Cubic BaSrScHfO6 from first principles

BaSrScHfO6 was derived from Ba2ScTiO6 (Fm-3m) by replacing 50% of the Ba by Sr in an ordered pattern, then replacing Ti by Hf.

Method
We optimised the atoms and lattice with plane-wave r2SCAN in our DFT code, keeping the symmetry. For comparison we relaxed it with the hybrid HSE06 (our DFT code), PBEsol (our DFT code) and the machine-learned potential SevenNet-0.

Computing times, on virtual CPUs of a shared AMD EPYC server
Method | k-points | One run
r2SCAN (our DFT code) | 7×7×7 | 39 s on 1 CPU
PBEsol (our DFT code) | 7×7×7 | 36 s on 1 CPU
r2SCAN+rVV10 (our DFT code) | 7×7×7 | 28 s on 1 CPU
TASK (VASP) | 7×7×7 | not given
HSE06 (our DFT code) | 7×7×7 | 56 s on 6 CPUs
SevenNet-0 | n/a | under 1 s on 1 CPU
One run is the wall time to compute the 10-atom cell from scratch, at fixed geometry with those k-points, plus any analysis of its bands, orbitals and charges, which differs between methods.

A machine-learned potential finds that this structure, once disturbed, distorts and gains at least 5 meV per atom. HSE06 tends to make a metal's bands too wide and its moments too large, so a GGA is often nearer to measurement. The density of states is a broadened average over interpolated bands, and can be 20% or more from the value at the Fermi level itself.

Structure
data_BaSrScHfO6
_symmetry_space_group_name_H-M 'F-43m'
_symmetry_Int_Tables_number 216
_cell_length_a 8.297
_cell_length_b 8.297
_cell_length_c 8.297
_cell_angle_alpha 90
_cell_angle_beta 90
_cell_angle_gamma 90
loop_
_atom_site_label
_atom_site_fract_x
_atom_site_fract_y
_atom_site_fract_z
O1 0 0 0.2511
Sc1 0 0 0
Hf1 0 0 0.5
Sr1 0.25 0.25 0.75
Ba1 0.25 0.25 0.25

Properties
Property | r2SCAN | HSE06 | PBEsol | SevenNet-0
Formation energy (eV/atom) | −3.329 | −3.079 | −3.132 | n/a
Volume per atom (Å³) | 14.28 | 14.26 | 14.05 | 14.57
Bulk modulus (GPa) | 146 | 147 | 144 | n/a
Density of states at E_F (states/eV per atom) | 0.67 | 0.48 | 0.70 | n/a
Shear modulus (GPa) | 83 | 82 | 79 | n/a
Debye temperature from elasticity (K) | 493 | 490 | 481 | n/a
Highest phonon at Γ (cm⁻¹) | n/a | 787 | 777 | 723

It has no band gap in r2SCAN, and the states at the Fermi level are mainly O p. It has none in HSE06 either.

Stability
At 0 K, PBEsol finds it unstable, with imaginary vibration at the zone centre (down to 106i cm⁻¹).